Triclinic Nb4Ru5Ir from first principles

The starting structure is a calculated one from the Alexandria database (agm006128583).

r2SCAN: meta-GGA DFT (our DFT code), gave the structure
HSE06: hybrid DFT (our DFT code), at the r2SCAN geometry
PBEsol: plane-wave DFT (our DFT code), relaxed for itself
PET-OMAD-S: machine-learned potential, relaxed for itself

Computing times, on virtual CPUs of a shared AMD EPYC server
Method | k-points | One run
r2SCAN (our DFT code) | 7×6×5 | 1.8 min on 1 CPU
r2SCAN (VASP) | 7×6×5 | not given
PBEsol (our DFT code) | 7×6×5 | 61 s on 1 CPU
r2SCAN-L (VASP) | 7×6×5 | not given
r2SCAN+SOC (our DFT code) | 7×6×5 | 76 s on 4 CPUs
HSE06 (our DFT code) | 7×6×5 | 76 s on 8 CPUs
PET-OMAD-S | n/a | under 1 s on 1 CPU
One run is the wall time to compute the 10-atom cell from scratch, at fixed geometry with those k-points, plus any analysis of its bands, orbitals and charges, which differs between methods.

HSE06 tends to make a metal's bands too wide and its moments too large, so a GGA is often nearer to measurement. The density of states is a broadened average over interpolated bands, and can be 20% or more from the value at the Fermi level itself.

{"space_group": "P-1 (No. 2)", "abc_angstrom": [4.739, 5.444, 6.573], "angles": [75.15, 72.03, 78.16], "sites": [["Nb", "2i", 0.8004, 0.166, 0.3743], ["Nb", "2i", 0.3495, 0.627, 0.1974], ["Ru", "1a", 0, 0, 0], ["Ru", "2i", 0.2456, 0.3306, 0.5943], ["Ru", "2i", 0.3928, 0.1067, 0.1989], ["Ir", "1c", 0, 0.5, 0]]}

Formation energy (eV/atom): r2SCAN gives −0.303, PBEsol gives −0.244, PET-OMAD-S gives −0.232
Volume per atom (Å³): r2SCAN gives 15.44, PBEsol gives 15.16, PET-OMAD-S gives 15.16
Bulk modulus (GPa): PBEsol gives 266, PET-OMAD-S gives 250
Density of states at E_F (states/eV per atom): r2SCAN gives 0.60, HSE06 gives 0.45, PBEsol gives 0.67
Shear modulus (GPa): PBEsol gives 103, PET-OMAD-S gives 97
Debye temperature from elasticity (K): PBEsol gives 399, PET-OMAD-S gives 388

It has no band gap in r2SCAN, and the states at the Fermi level are mainly Ru d and Nb d. It has none in HSE06 either.

At 0 K, PBEsol finds no imaginary vibration at the zone centre.